Relaxed structures: LaAuSi

In LaAuSi, every La atom was replaced by Y or Lu. Each began in the structure of LaAuSi, and the atoms and the lattice relaxed within its symmetry.

LaAuSi (P63mc), relaxed in AM05 (VASP):
{"group": "P6_3mc", "cell": {"a": 4.338, "c": 8.291}, "sites": [["Au", "2b", "1/3", "2/3", 0.2463], ["La", "2a", 0, 0, 0.001], ["Si", "2b", "1/3", "2/3", 0.759]]}

YAuSi (P63mc), relaxed in PBEsol (our DFT code):
{"group": "P6_3mc", "cell": {"a": 4.256, "c": 7.628}, "sites": [["Au", "2b", "1/3", "2/3", 0.2366], ["Si", "2b", "1/3", "2/3", 0.77], ["Y", "2a", 0, 0, 0.4998]]}

YAuSi (P63mc), relaxed in AM05 (VASP):
{"group": "P6_3mc", "cell": {"a": 4.249, "c": 7.632}, "sites": [["Au", "2b", "1/3", "2/3", 0.2388], ["Si", "2b", "1/3", "2/3", 0.7674], ["Y", "2a", 0, 0, 0]]}

YAuSi (P63mc), relaxed in rSCAN (VASP):
{"group": "P6_3mc", "cell": {"a": 4.258, "c": 7.864}, "sites": [["Au", "2b", "1/3", "2/3", 0.2446], ["Si", "2b", "1/3", "2/3", 0.7606], ["Y", "2a", 0, 0, 0.0011]]}

YAuSi (P63mc), relaxed in OFR2 (VASP):
{"group": "P6_3mc", "cell": {"a": 4.239, "c": 7.784}, "sites": [["Au", "2b", "1/3", "2/3", 0.2429], ["Si", "2b", "1/3", "2/3", 0.7623], ["Y", "2a", 0, 0, 0.0011]]}

YAuSi (P63mc), relaxed in HISS+SOC (our DFT code):
{"group": "P6_3mc", "cell": {"a": 4.241, "c": 7.859}, "sites": [["Au", "2b", "1/3", "2/3", 0.2439], ["Si", "2b", "1/3", "2/3", 0.7616], ["Y", "2a", 0, 0, 0.0009]]}

LuAuSi (P63mc), relaxed in AM05 (VASP):
{"group": "P6_3mc", "cell": {"a": 4.294, "c": 6.991}, "sites": [["Au", "2b", "1/3", "2/3", 0.2144], ["Lu", "2a", 0, 0, 0.0015], ["Si", "2b", "1/3", "2/3", 0.7903]]}

LuAuSi (P63mc), relaxed in rSCAN (VASP):
{"group": "P6_3mc", "cell": {"a": 4.303, "c": 7.195}, "sites": [["Au", "2b", "1/3", "2/3", 0.2171], ["Lu", "2a", 0, 0, 0.0002], ["Si", "2b", "1/3", "2/3", 0.789]]}

LuAuSi (P63mc), relaxed in OFR2 (VASP):
{"group": "P6_3mc", "cell": {"a": 4.287, "c": 7.087}, "sites": [["Au", "2b", "1/3", "2/3", 0.2136], ["Lu", "2a", 0, 0, 0.001], ["Si", "2b", "1/3", "2/3", 0.7917]]}

LuAuSi (P63mc), relaxed in HSE06 (our DFT code):
{"group": "P6_3mc", "cell": {"a": 4.319, "c": 7.164}, "sites": [["Au", "2b", "1/3", "2/3", 0.2159], ["Lu", "2a", 0, 0, 0.4997], ["Si", "2b", "1/3", "2/3", 0.7908]]}

LuAuSi (P63mc), relaxed in HISS+SOC (our DFT code):
{"group": "P6_3mc", "cell": {"a": 4.298, "c": 7.122}, "sites": [["Au", "2b", "1/3", "2/3", 0.2144], ["Lu", "2a", 0, 0, 0.5], ["Si", "2b", "1/3", "2/3", 0.792]]}

LuAuSi (P63mc), held on the lattice of LaAuSi, relaxed in PBEsol (our DFT code):
{"group": "P6_3mc", "cell": {"a": 4.342, "c": 8.3}, "sites": [["Au", "2b", "1/3", "2/3", 0.2465], ["Lu", "2a", 0, 0, 0.0022], ["Si", "2b", "1/3", "2/3", 0.7575]]}

LuAuSi (P63mc), held on the lattice of LaAuSi, relaxed in OFR2 (VASP):
{"group": "P6_3mc", "cell": {"a": 4.345, "c": 8.348}, "sites": [["Au", "2b", "1/3", "2/3", 0.2478], ["Lu", "2a", 0, 0, 0.0027], ["Si", "2b", "1/3", "2/3", 0.7557]]}
